Computed properties of Li4NF (I41/a)

The starting structure is that of Li4NH (I4_1/a), with H replaced by F.

How was it computed?
Quantum ESPRESSO relaxed the cell in PBEsol, with PseudoDojo 0.4.1 norm-conserving PBEsol pseudopotentials, cutoffs of 80 Ry for the orbitals and 320 Ry for the density, and Gaussian smearing of 0.02 eV. That geometry also served for the hybrid HSE06 (VASP) and LAK (VASP). A copy was also relaxed with the machine-learned potential PET-MAD-S 1.6.

Computing times, on virtual CPUs of a shared server
Method | k-points | One run
PBEsol (Quantum ESPRESSO) | 7×7×7 | 2.6 min on 6 CPUs
LAK (VASP) | 7×7×7 | not given
HSE06 (VASP) | 4×4×4 | not given
PET-MAD-S 1.6 | n/a | under 1 s on 1 CPU
One run is the wall time to compute the 12-atom cell from scratch, at fixed geometry with those k-points, plus any analysis of its bands, orbitals and charges, which differs between methods.

Where are the atoms?
The crystal is tetragonal (I41/a). Its primitive cell in extended XYZ format, in Å:
12
Lattice="-2.4161 2.4161 4.9191 2.4161 -2.4161 4.9191 2.4161 2.4161 -4.9191" pbc="T T T"
Li 0.898 1.431 -0.872
Li 0.985 0.898 6.507
Li 1.431 1.518 1.588
Li 1.518 0.985 4.047
Li -0.898 0.985 3.332
Li -0.985 1.518 5.791
Li 3.401 0.898 0.872
Li 3.314 1.431 -1.588
N 0 0 4.919
N 2.416 0 2.46
F 0 0 0
F 0 2.416 2.46

What is known of its stability?
At 0 K, local-orbital PBEsol+D3 in the program SIESTA finds it unstable against strain.

What does the calculation predict?
Property | Method and value
Band gap (eV) | PBEsol gives 2.24, HSE06 gives 3.47, LAK gives 2.75
Formation energy (eV/atom) | PBEsol gives −1.262, PET-MAD-S 1.6 gives −1.350
Volume per atom (Å³) | PBEsol gives 9.57, PET-MAD-S 1.6 gives 9.65
Harmonic-mean electron mass (m_e) | LAK gives 0.521
Highest TO phonon at Γ (cm⁻¹) | PET-MAD-S 1.6 gives 665

In PBEsol the gap is indirect; the valence edge is mainly N p; the conduction edge is mainly Li s and N s.